Relaxed structures: InN

In InN, a fraction x of the In atoms was replaced by Al. Every composition used one cell of 8 atoms with 4 of these sites, and the atoms and the lattice relaxed.

InN (Cmc21), relaxed in PBEsol (VASP):
{"group": "Cmc2_1", "cell": {"a": 3.539, "b": 6.128, "c": 5.716}, "sites": [["In", "4a", 0, 0.3333, 0.5005], ["N", "4a", 0, 0.3333, 0.8795]]}

InN (Cmc21), relaxed in PBE (ABINIT):
{"group": "Cmc2_1", "cell": {"a": 3.585, "b": 6.207, "c": 5.794}, "sites": [["In", "4a", 0, 0.1667, 0.0006], ["N", "4a", 0, 0.1667, 0.3794]]}

AlIn3N4 (Cm), relaxed in PBEsol (VASP):
{"group": "Cm", "cell": {"a": 12.585, "b": 3.418, "c": 5.939, "beta": 117.85}, "sites": [["Al", "2a", 0.2486, 0.5, 0.4113], ["In", "2a", 0.0055, 0, 0.3368], ["In", "2a", 0.2499, 0, 0.9215], ["In", "2a", 0.4924, 0, 0.8271], ["N", "2a", 0.0598, 0, 0.7298], ["N", "2a", 0.0766, 0.5, 0.237], ["N", "2a", 0.2963, 0, 0.6052], ["N", "2a", 0.3109, 0.5, 0.1712]]}

AlIn3N4 (Cm), relaxed in PBE (ABINIT):
{"group": "Cm", "cell": {"a": 12.733, "b": 3.455, "c": 6.01, "beta": 117.84}, "sites": [["Al", "2a", 0.2484, 0.5, 0.4107], ["In", "2a", 0.0055, 0, 0.3372], ["In", "2a", 0.2499, 0, 0.9215], ["In", "2a", 0.4925, 0, 0.8273], ["N", "2a", 0.0599, 0, 0.7298], ["N", "2a", 0.0771, 0.5, 0.2378], ["N", "2a", 0.2962, 0, 0.6038], ["N", "2a", 0.3106, 0.5, 0.1719]]}

AlInN2 (Cm), relaxed in PBEsol (VASP):
{"group": "Cm", "cell": {"a": 12.125, "b": 3.307, "c": 5.771, "beta": 117.74}, "sites": [["Al", "2a", 0.0053, 0, 0.341], ["Al", "2a", 0.2449, 0.5, 0.4089], ["In", "2a", 0.2553, 0, 0.9274], ["In", "2a", 0.4933, 0, 0.8244], ["N", "2a", 0.0595, 0, 0.7018], ["N", "2a", 0.0626, 0.5, 0.2473], ["N", "2a", 0.2938, 0, 0.5994], ["N", "2a", 0.3255, 0.5, 0.1896]]}

Al3InN4 (Cm), relaxed in PBEsol (VASP):
{"group": "Cm", "cell": {"a": 11.778, "b": 3.206, "c": 5.574, "beta": 117.85}, "sites": [["Al", "2a", 0.0013, 0, 0.6652], ["Al", "2a", 0.2438, 0.5, 0.0761], ["Al", "2a", 0.2544, 0, 0.5872], ["In", "2a", 0.498, 0, 0.1687], ["N", "2a", 0.0606, 0.5, 0.8706], ["N", "2a", 0.0751, 0, 0.4341], ["N", "2a", 0.2945, 0, 0.9638], ["N", "2a", 0.3124, 0.5, 0.4743]]}
